Relaxed structures: Mg2Si

In Mg2Si, one Mg atom in 16 was replaced by Pt or Pb. All runs used one cell of 24 atoms, in which the atoms and the lattice relaxed.

Mg2Si (Fm-3m), relaxed in SCAN+rVV10 (VASP):
{"group": "Fm-3m", "cell": {"a": 6.306}, "sites": [["Mg", "8c", 0.25, 0.25, 0.25], ["Si", "4a", 0, 0, 0]]}

Pt substituting for Mg in Mg2Si (Fm-3m), 1 in 16, relaxed in r2SCAN (VASP):
{"group": "F-43m", "cell": {"a": 12.54}, "sites": [["Mg", "4b", 0, 0, 0.5], ["Mg", "4c", 0.25, 0.25, 0.25], ["Mg", "4d", 0.25, 0.25, 0.75], ["Mg", "24f", 0, 0, 0.2454], ["Mg", "24g", 0.0008, 0.25, 0.25], ["Pt", "4a", 0, 0, 0], ["Si", "16e", 0.12, 0.12, 0.12], ["Si", "16e", 0.1246, 0.1246, 0.6246]]}

Pt substituting for Mg in Mg2Si (Fm-3m), 1 in 16, relaxed in PBEsol (GPAW):
{"group": "F-43m", "cell": {"a": 12.525}, "sites": [["Mg", "4b", 0, 0, 0.5], ["Mg", "4c", 0.25, 0.25, 0.25], ["Mg", "4d", 0.25, 0.25, 0.75], ["Mg", "24f", 0, 0, 0.2462], ["Mg", "24g", 0.0013, 0.25, 0.25], ["Pt", "4a", 0, 0, 0], ["Si", "16e", 0.1193, 0.1193, 0.1193], ["Si", "16e", 0.1247, 0.1247, 0.6247]]}

Pt substituting for Mg in Mg2Si (Fm-3m), 1 in 16, relaxed in SCAN+rVV10 (VASP):
{"group": "F-43m", "cell": {"a": 12.487}, "sites": [["Mg", "4b", 0, 0, 0.5], ["Mg", "4c", 0.25, 0.25, 0.25], ["Mg", "4d", 0.25, 0.25, 0.75], ["Mg", "24f", 0, 0, 0.2454], ["Mg", "24g", 0.0008, 0.25, 0.25], ["Pt", "4a", 0, 0, 0], ["Si", "16e", 0.1192, 0.1192, 0.1192], ["Si", "16e", 0.1246, 0.1246, 0.6246]]}

Pb substituting for Mg in Mg2Si (Fm-3m), 1 in 16, relaxed in r2SCAN (VASP):
{"group": "F-43m", "cell": {"a": 12.771}, "sites": [["Mg", "4b", 0, 0, 0.5], ["Mg", "4c", 0.25, 0.25, 0.25], ["Mg", "4d", 0.25, 0.25, 0.75], ["Mg", "24f", 0, 0, 0.2523], ["Mg", "24g", 0.0001, 0.25, 0.25], ["Pb", "4a", 0, 0, 0], ["Si", "16e", 0.1252, 0.1252, 0.6252], ["Si", "16e", 0.1293, 0.1293, 0.1293]]}

Pb substituting for Mg in Mg2Si (Fm-3m), 1 in 16, relaxed in PBEsol (GPAW):
{"group": "F-43m", "cell": {"a": 12.736}, "sites": [["Mg", "4b", 0, 0, 0.5], ["Mg", "4c", 0.25, 0.25, 0.25], ["Mg", "4d", 0.25, 0.25, 0.75], ["Mg", "24f", 0, 0, 0.2526], ["Mg", "24g", 0.0006, 0.25, 0.75], ["Pb", "4a", 0, 0, 0], ["Si", "16e", 0.1252, 0.1252, 0.6252], ["Si", "16e", 0.1287, 0.1287, 0.1287]]}

Pb substituting for Mg in Mg2Si (Fm-3m), 1 in 16, relaxed in SCAN+rVV10 (VASP):
{"group": "F-43m", "cell": {"a": 12.716}, "sites": [["Mg", "4b", 0, 0, 0.5], ["Mg", "4c", 0.25, 0.25, 0.25], ["Mg", "4d", 0.25, 0.25, 0.75], ["Mg", "24f", 0, 0, 0.2514], ["Mg", "24g", 0.0002, 0.25, 0.75], ["Pb", "4a", 0, 0, 0], ["Si", "16e", 0.1252, 0.1252, 0.6252], ["Si", "16e", 0.1293, 0.1293, 0.1293]]}
